Crystal record: BaSrPd2Al4 (Amm2)

BaSrPd2Al4 was modelled from BaCaPd2Al4 (Amm2) by replacing Ca by Sr.

Structure relaxed by r2SCAN in a DFT program. Relaxed separately: PBEsol and the machine-learned potential PET-OMAD-S.

Computing times, on virtual CPUs of a shared AMD EPYC server
Method | k-points | One run
r2SCAN | 5×9×9 | 90 s on 1 CPU
PBEsol | 5×9×9 | 72 s on 1 CPU
r2SCAN+SOC | 5×9×9 | 1.8 min on 2 CPUs
PET-OMAD-S | n/a | under 1 s on 1 CPU
One run is the wall time to compute the 8-atom cell from scratch, at fixed geometry with those k-points, plus any analysis of its bands, orbitals and charges, which differs between methods.

The resistivity is only the part that phonons cause in a perfect, ordered crystal, by the Boltzmann equation with harmonic phonons and no thermal expansion. In tests, half of 74 compounds measured 1.1 to 2 times r2SCAN's value, or 1.2 to 2.1 times PBEsol's, in part from their defects. A quarter measured more, carbides often several times as much, and a few about a third less than was computed. The mean over directions is the inverse of the mean conductivity, and is near a polycrystal's value. The density of states is a broadened average over interpolated bands, and can be 20% or more from the value at the Fermi level itself.

Formation energy (eV/atom): r2SCAN gives −0.650, PBEsol gives −0.605, PET-OMAD-S gives −0.596
Volume per atom (Å³): r2SCAN gives 23.63, PBEsol gives 22.79, PET-OMAD-S gives 22.82
Resistivity from phonons at 300 K (mean over directions), in μΩ cm: r2SCAN gives 27.0, PBEsol gives 28.8
Bulk modulus (GPa): PBEsol gives 55, PET-OMAD-S gives 55
Density of states at E_F (states/eV per atom): r2SCAN gives 0.41, PBEsol gives 0.45

It has no band gap in r2SCAN.

At 0 K, r2SCAN finds no imaginary vibration in a supercell of 144 atoms.

The crystal is orthorhombic (Amm2). Its primitive cell in POSCAR format:
BaSrPd2Al4
1.0
7.4621 0 0
0 2.1406 5.917
0 -2.1406 5.917
Al Sr Pd Ba
4 1 2 1
Direct
0.1904 0.7357 0.7357
0.8096 0.7357 0.7357
0.3161 0.3608 0.3608
0.6839 0.3608 0.3608
0.5 0.0916 0.0916
0 0.2732 0.2732
0.5 0.8258 0.8258
0 0.0077 0.0077